Relaxed structures: MgSc4Ag5

One point defect at a time was put into MgSc4Ag5: Mg-on-Sc antisite (site 2 of 2); Ag vacancy (site 2 of 3); Ag vacancy (site 3 of 3). The perfect cell has 40 atoms. Its lattice was held, and the atoms relaxed.

MgSc4Ag5 (P4/mmm), relaxed in PBEsol:
{"group": "P4/mmm", "cell": {"a": 3.341, "c": 17.089}, "sites": [["Ag", "1d", 0.5, 0.5, 0.5], ["Ag", "2h", 0.5, 0.5, 0.0973], ["Ag", "2h", 0.5, 0.5, 0.2972], ["Mg", "1a", 0, 0, 0], ["Sc", "2g", 0, 0, 0.1965], ["Sc", "2g", 0, 0, 0.399]]}

A neutral Mg-on-Sc antisite (site 2 of 2) in MgSc4Ag5 (P4/mmm), 40-atom cell, relaxed in r2SCAN:
{"group": "I4mm", "cell": {"a": 6.738, "c": 34.533}, "sites": [["Ag", "8c", 0.2491, 0.2491, 0.6489], ["Ag", "8c", 0.2491, 0.2491, 0.7497], ["Ag", "8c", 0.2492, 0.2492, 0.5487], ["Ag", "8c", 0.2495, 0.2495, 0.4516], ["Ag", "8c", 0.2499, 0.2499, 0.3511], ["Mg", "2a", 0, 0, 0.0003], ["Mg", "2a", 0, 0, 0.1994], ["Mg", "2a", 0, 0, 0.5003], ["Mg", "4b", 0, 0.5, 0], ["Sc", "2a", 0, 0, 0.099], ["Sc", "2a", 0, 0, 0.2994], ["Sc", "2a", 0, 0, 0.401], ["Sc", "2a", 0, 0, 0.5999], ["Sc", "2a", 0, 0, 0.6994], ["Sc", "2a", 0, 0, 0.799], ["Sc", "2a", 0, 0, 0.9017], ["Sc", "4b", 0, 0.5, 0.0982], ["Sc", "4b", 0, 0.5, 0.1996], ["Sc", "4b", 0, 0.5, 0.3006], ["Sc", "4b", 0, 0.5, 0.4018]]}

A neutral Mg-on-Sc antisite (site 2 of 2) in MgSc4Ag5 (P4/mmm), 40-atom cell, relaxed in PBEsol:
{"group": "I4mm", "cell": {"a": 6.681, "c": 34.177}, "sites": [["Ag", "8c", 0.248, 0.248, 0.7498], ["Ag", "8c", 0.2486, 0.2486, 0.6489], ["Ag", "8c", 0.2492, 0.2492, 0.351], ["Ag", "8c", 0.2494, 0.2494, 0.549], ["Ag", "8c", 0.2498, 0.2498, 0.4513], ["Mg", "2a", 0, 0, 0.0003], ["Mg", "2a", 0, 0, 0.1995], ["Mg", "2a", 0, 0, 0.5002], ["Mg", "4b", 0, 0.5, 0], ["Sc", "2a", 0, 0, 0.0992], ["Sc", "2a", 0, 0, 0.2992], ["Sc", "2a", 0, 0, 0.4012], ["Sc", "2a", 0, 0, 0.5997], ["Sc", "2a", 0, 0, 0.6994], ["Sc", "2a", 0, 0, 0.7994], ["Sc", "2a", 0, 0, 0.9016], ["Sc", "4b", 0, 0.5, 0.0983], ["Sc", "4b", 0, 0.5, 0.1996], ["Sc", "4b", 0, 0.5, 0.3005], ["Sc", "4b", 0, 0.5, 0.4017]]}

A neutral Ag vacancy (site 2 of 3) in MgSc4Ag5 (P4/mmm), 40-atom cell, relaxed in r2SCAN:
{"group": "I4mm", "cell": {"a": 6.738, "c": 34.533}, "sites": [["Ag", "2a", 0, 0, 0.1023], ["Ag", "2a", 0, 0, 0.2025], ["Ag", "2a", 0, 0, 0.2982], ["Ag", "2a", 0, 0, 0.3964], ["Ag", "2a", 0, 0, 0.5003], ["Ag", "2a", 0, 0, 0.6021], ["Ag", "2a", 0, 0, 0.7002], ["Ag", "2a", 0, 0, 0.8981], ["Ag", "2a", 0, 0, 0.9985], ["Ag", "4b", 0, 0.5, 0.1015], ["Ag", "4b", 0, 0.5, 0.2032], ["Ag", "4b", 0, 0.5, 0.2983], ["Ag", "4b", 0, 0.5, 0.3982], ["Ag", "4b", 0, 0.5, 0.4999], ["Mg", "8c", 0.2458, 0.2458, 0.7509], ["Sc", "8c", 0.2479, 0.2479, 0.8473], ["Sc", "8c", 0.2489, 0.2489, 0.1524], ["Sc", "8c", 0.2492, 0.2492, 0.449], ["Sc", "8c", 0.2497, 0.2497, 0.0505]]}

A neutral Ag vacancy (site 2 of 3) in MgSc4Ag5 (P4/mmm), 40-atom cell, relaxed in PBEsol:
{"group": "I4mm", "cell": {"a": 6.681, "c": 34.177}, "sites": [["Ag", "2a", 0, 0, 0.102], ["Ag", "2a", 0, 0, 0.2025], ["Ag", "2a", 0, 0, 0.2986], ["Ag", "2a", 0, 0, 0.396], ["Ag", "2a", 0, 0, 0.5005], ["Ag", "2a", 0, 0, 0.6019], ["Ag", "2a", 0, 0, 0.6998], ["Ag", "2a", 0, 0, 0.8989], ["Ag", "2a", 0, 0, 0.9983], ["Ag", "4b", 0, 0.5, 0.1014], ["Ag", "4b", 0, 0.5, 0.203], ["Ag", "4b", 0, 0.5, 0.2986], ["Ag", "4b", 0, 0.5, 0.3981], ["Ag", "4b", 0, 0.5, 0.4999], ["Mg", "8c", 0.2451, 0.2451, 0.751], ["Sc", "8c", 0.2471, 0.2471, 0.8474], ["Sc", "8c", 0.2487, 0.2487, 0.449], ["Sc", "8c", 0.2488, 0.2488, 0.1523], ["Sc", "8c", 0.2495, 0.2495, 0.0505]]}

A neutral Ag vacancy (site 3 of 3) in MgSc4Ag5 (P4/mmm), 40-atom cell, relaxed in r2SCAN:
{"group": "I4mm", "cell": {"a": 6.738, "c": 34.533}, "sites": [["Ag", "2a", 0, 0, 0.0005], ["Ag", "2a", 0, 0, 0.0989], ["Ag", "2a", 0, 0, 0.2025], ["Ag", "2a", 0, 0, 0.301], ["Ag", "2a", 0, 0, 0.3988], ["Ag", "2a", 0, 0, 0.4964], ["Ag", "2a", 0, 0, 0.6021], ["Ag", "2a", 0, 0, 0.7017], ["Ag", "2a", 0, 0, 0.7993], ["Ag", "4b", 0, 0.5, 0.1013], ["Ag", "4b", 0, 0.5, 0.2018], ["Ag", "4b", 0, 0.5, 0.2994], ["Ag", "4b", 0, 0.5, 0.3987], ["Ag", "4b", 0, 0.5, 0.4991], ["Mg", "8c", 0.25, 0.25, 0.7507], ["Sc", "8c", 0.2442, 0.2442, 0.9476], ["Sc", "8c", 0.2446, 0.2446, 0.8501], ["Sc", "8c", 0.2483, 0.2483, 0.5498], ["Sc", "8c", 0.2487, 0.2487, 0.1517]]}

A neutral Ag vacancy (site 3 of 3) in MgSc4Ag5 (P4/mmm), 40-atom cell, relaxed in PBEsol:
{"group": "I4mm", "cell": {"a": 6.681, "c": 34.177}, "sites": [["Ag", "2a", 0, 0, 0.0011], ["Ag", "2a", 0, 0, 0.0985], ["Ag", "2a", 0, 0, 0.2021], ["Ag", "2a", 0, 0, 0.3015], ["Ag", "2a", 0, 0, 0.3991], ["Ag", "2a", 0, 0, 0.4959], ["Ag", "2a", 0, 0, 0.6024], ["Ag", "2a", 0, 0, 0.7013], ["Ag", "2a", 0, 0, 0.799], ["Ag", "4b", 0, 0.5, 0.1011], ["Ag", "4b", 0, 0.5, 0.2015], ["Ag", "4b", 0, 0.5, 0.2999], ["Ag", "4b", 0, 0.5, 0.3988], ["Ag", "4b", 0, 0.5, 0.4989], ["Mg", "8c", 0.2496, 0.2496, 0.2507], ["Sc", "8c", 0.2438, 0.2438, 0.9477], ["Sc", "8c", 0.2446, 0.2446, 0.8501], ["Sc", "8c", 0.2477, 0.2477, 0.5497], ["Sc", "8c", 0.2485, 0.2485, 0.1517]]}
